Relaxed structures: BaSrTi2O6

Shear strain was applied to BaSrTi2O6 between [110] and [001]. The strain is the decrease of the right angle between them, in hundredths of a radian. Only the atoms relaxed in the strained cells.

BaSrTi2O6 (P4/mmm), +1.5% shear strain between [110] and [001], relaxed in r2SCAN (VASP):
{"group": "C2/m", "cell": {"a": 5.595, "b": 5.595, "c": 7.91, "beta": 90.86}, "sites": [["Ba", "2b", 0, 0.5, 0], ["O", "2a", 0, 0, 0], ["O", "2c", 0, 0, 0.5], ["O", "8j", 0.2471, 0.2492, 0.2581], ["Sr", "2d", 0, 0.5, 0.5], ["Ti", "4i", 0.0076, 0, 0.2548]]}

BaSrTi2O6 (P4/mmm), +1.5% shear strain between [110] and [001], relaxed in PBEsol (VASP):
{"group": "C2/m", "cell": {"a": 5.565, "b": 5.565, "c": 7.866, "beta": 90.86}, "sites": [["Ba", "2b", 0, 0.5, 0], ["O", "2a", 0, 0, 0], ["O", "2c", 0, 0, 0.5], ["O", "8j", 0.2478, 0.2496, 0.2574], ["Sr", "2d", 0, 0.5, 0.5], ["Ti", "4i", 0.0062, 0, 0.2543]]}

BaSrTi2O6 (P4/mmm), +3% shear strain between [110] and [001], relaxed in r2SCAN (VASP):
{"group": "C2/m", "cell": {"a": 5.596, "b": 5.595, "c": 7.91, "beta": 91.72}, "sites": [["Ba", "2b", 0, 0.5, 0], ["O", "2a", 0, 0, 0], ["O", "2c", 0, 0, 0.5], ["O", "8j", 0.2467, 0.2487, 0.2582], ["Sr", "2d", 0, 0.5, 0.5], ["Ti", "4i", 0.0099, 0, 0.2549]]}

BaSrTi2O6 (P4/mmm), +3% shear strain between [110] and [001], relaxed in PBEsol (VASP):
{"group": "C2/m", "cell": {"a": 5.565, "b": 5.565, "c": 7.866, "beta": 91.72}, "sites": [["Ba", "2b", 0, 0.5, 0], ["O", "2a", 0, 0, 0], ["O", "2c", 0, 0, 0.5], ["O", "8j", 0.2474, 0.2492, 0.2575], ["Sr", "2d", 0, 0.5, 0.5], ["Ti", "4i", 0.0087, 0, 0.2544]]}

BaSrTi2O6 (P4/mmm), +4.5% shear strain between [110] and [001], relaxed in r2SCAN (VASP):
{"group": "C2/m", "cell": {"a": 5.596, "b": 5.595, "c": 7.912, "beta": 92.58}, "sites": [["Ba", "2b", 0, 0.5, 0], ["O", "2a", 0, 0, 0], ["O", "2c", 0, 0, 0.5], ["O", "8j", 0.2467, 0.2484, 0.2584], ["Sr", "2d", 0, 0.5, 0.5], ["Ti", "4i", 0.011, 0, 0.255]]}

BaSrTi2O6 (P4/mmm), +4.5% shear strain between [110] and [001], relaxed in PBEsol (VASP):
{"group": "C2/m", "cell": {"a": 5.566, "b": 5.565, "c": 7.867, "beta": 92.58}, "sites": [["Ba", "2b", 0, 0.5, 0], ["O", "2a", 0, 0, 0], ["O", "2c", 0, 0, 0.5], ["O", "8j", 0.2476, 0.2489, 0.2576], ["Sr", "2d", 0, 0.5, 0.5], ["Ti", "4i", 0.0096, 0, 0.2544]]}
